Tetragonal Al4PAsSb2 from first principles

This crystal was derived from In4PAsSb2 (P-4m2; itself made from InAs by substitution) by replacing In by Al.

Structure relaxed by r2SCAN in our DFT code. Relaxed separately: the hybrid HSE06 (our DFT code) and PBEsol (our DFT code).

Computing times, on virtual CPUs of a shared AMD EPYC server
Method | k-points | One run
r2SCAN (our DFT code) | 6×6×2 | 34 s on 1 CPU
r2SCAN (VASP) | 6×6×2 | not given
PBEsol (our DFT code) | 6×6×2 | 22 s on 1 CPU
rSCAN (GPAW) | 6×6×2 | not given
SCAN+rVV10 (VASP) | 6×6×2 | not given
HSE06 (our DFT code) | 5×5×2 | 64 s on 1 CPU
HISS+SOC (our DFT code) | 5×5×2 | 3.5 min on 4 CPUs
One run is the wall time to compute the 8-atom cell from scratch, at fixed geometry with those k-points, plus any analysis of its bands, orbitals and charges, which differs between methods. Semilocal runs correct the energies, forces and stresses of HSE06 (our DFT code) and HISS+SOC (our DFT code) for a coarse k-mesh, and a single run's time leaves them out.

Spin-orbit coupling is left out of the properties listed below, though the crystal holds Sb. The formation energy's elemental references include orthorhombic P. The hardness isn't simulated, but is estimated as 0.151 times the shear modulus, by Teter's empirical rule. In tests on known covalent crystals, that was typically within 20% of the measured hardness, and at times 50% off. It leaves out the hardening of real samples by alloying, dopants and other defects. The HSE06 k-mesh is coarse, which can put its gap about 0.1 eV off.

data_Al4PAsSb2
_symmetry_space_group_name_H-M 'P-4m2'
_symmetry_Int_Tables_number 115
_cell_length_a 4.153
_cell_length_b 4.153
_cell_length_c 11.76
_cell_angle_alpha 90
_cell_angle_beta 90
_cell_angle_gamma 90
loop_
_atom_site_label
_atom_site_fract_x
_atom_site_fract_y
_atom_site_fract_z
P1 0.5 0.5 0
As1 0.5 0.5 0.5
Al1 0.5 0 0.1092
Al2 0 0.5 0.3825
Sb1 0 0 0.2459

At 0 K, r2SCAN finds no imaginary vibration at the zone centre.

Band gap (eV): r2SCAN gives 1.02, HSE06 gives 1.29, PBEsol gives 0.59
Formation energy (eV/atom): r2SCAN gives −0.420, HSE06 gives −0.428, PBEsol gives −0.261
Volume per atom (Å³): r2SCAN gives 25.35, HSE06 gives 25.30, PBEsol gives 25.17
Bulk modulus (GPa): PBEsol gives 65
Vickers hardness estimate (GPa): PBEsol gives 5.2

In r2SCAN the gap is direct; the valence edge is mainly Sb p. The machine-learned potential SevenNet-l3i5 disagrees on the Vickers hardness estimate, giving 3.9 GPa.